Tetragonal Fe2SeTe from first principles

The starting structure is that of FeTe (P4/nmm), with 1/2 of the Te replaced by Se in one ordered arrangement.

How was it computed?
The geometry is from PBE+D3(BJ) (GPAW, 550 eV cutoff) under symmetry constraints.

Computing times, on virtual CPUs of a shared server
Method | k-points | One run
PBE+D3(BJ) (GPAW) | 10×10×3 | 91 s on 8 CPUs
One run is the wall time to compute the 8-atom cell from scratch, at fixed geometry with those k-points, plus any analysis of its bands, orbitals and charges, which differs between methods.

The density of states is a broadened average over interpolated bands, and can be 20% or more from the value at the Fermi level itself. Bulk Fe2SeTe was computed with parallel spins. At its relaxed geometry under PBE+D3(BJ), the lower of two antiparallel starts ends about 30 meV per magnetic atom higher, and no other order was tried.

What does the calculation predict?
Property | PBE+D3(BJ)
Formation energy (eV/atom) | −0.145
Spin moment per atom (μB) | 0.94
Volume per atom (Å³) | 18.90
Density of states at E_F (states/eV per atom) | 0.69

It has no band gap in PBE+D3(BJ), and the states at the Fermi level are mainly Fe d.

Where are the atoms?
The crystal is tetragonal (P4/nmm). Its primitive cell in extended XYZ format, in Å:
8
Lattice="3.5593 0 0 0 3.5593 0 0 0 11.934" pbc="T T T"
Fe 1.78 1.78 9.126
Fe 0 0 9.126
Fe 1.78 1.78 2.808
Fe 0 0 2.808
Se 0 1.78 1.208
Se 1.78 0 10.726
Te 0 1.78 7.286
Te 1.78 0 4.648